Crystal record: CdZn4S2Se3 (R3m)

The starting structure is that of CdZn4Se5 (R3m), with 2/5 of the Se replaced by S in one ordered arrangement.

How was it computed?
Structure relaxed by HSE06 in the program VASP. Relaxed separately: r2SCAN (VASP) and the machine-learned potential PET-OMat-S.

Computing times, on virtual CPUs of a shared Intel Xeon server
Method | k-points | One run
HSE06 (VASP) | 3×3×3 | 6.9 min on 8 CPUs
r2SCAN (VASP) | 8×8×8 | 3.7 min on 8 CPUs
mBJ (VASP) | 8×8×8 | 5.5 min on 2 CPUs
M05 (VASP) | 4×4×4 | 14 min on 16 CPUs
PET-OMat-S | n/a | under 1 s on 1 CPU
One run is the wall time to compute the 10-atom cell from scratch, at fixed geometry with those k-points, plus any analysis of its bands, orbitals and charges, which differs between methods. Semilocal runs correct the energies, forces and stresses of HSE06 (VASP) for a coarse k-mesh, and a single run's time leaves them out.

The formation energy's elemental references include the S8 molecule. The HSE06 k-mesh is coarse, which can put its gap about 0.1 eV off.

Where are the atoms?
The crystal is trigonal (R3m). Its primitive cell in POSCAR format:
CdZn4S2Se3
1.0
-2.0064 -3.4752 0
4.0128 0 0
0 2.3168 16.4375
S Zn Se Cd
2 4 3 1
Direct
0.2988 0.1494 0.4482
0.7086 0.3543 0.0629
0.1946 0.5973 0.7919
0.394 0.197 0.591
0.6039 0.802 0.4059
0.8035 0.4017 0.2052
0.8953 0.9476 0.8429
0.0947 0.5474 0.6421
0.5039 0.752 0.2559
0.0027 0.0014 0.0041

What does the calculation predict?
Property | Method and value
Band gap (eV) | HSE06 gives 2.36, r2SCAN gives 1.79
Formation energy (eV/atom) | HSE06 gives −0.853, r2SCAN gives −0.854, PET-OMat-S gives −0.712
Volume per atom (Å³) | HSE06 gives 22.92, r2SCAN gives 22.59, PET-OMat-S gives 23.40
Bulk modulus (GPa) | PET-OMat-S gives 57

In HSE06 the gap is direct; the valence edge is mainly Se p. M05 typically makes a semiconductor's gap 0.8 eV too wide. The hybrid M05 in the program VASP disagrees on the band gap, giving 3.32 eV. PBEsol in the program VASP disagrees on the band gap, giving 1.19 eV.

What is known of its stability?
At 0 K, PET-OMat-S finds no imaginary vibration in a supercell of 40 atoms.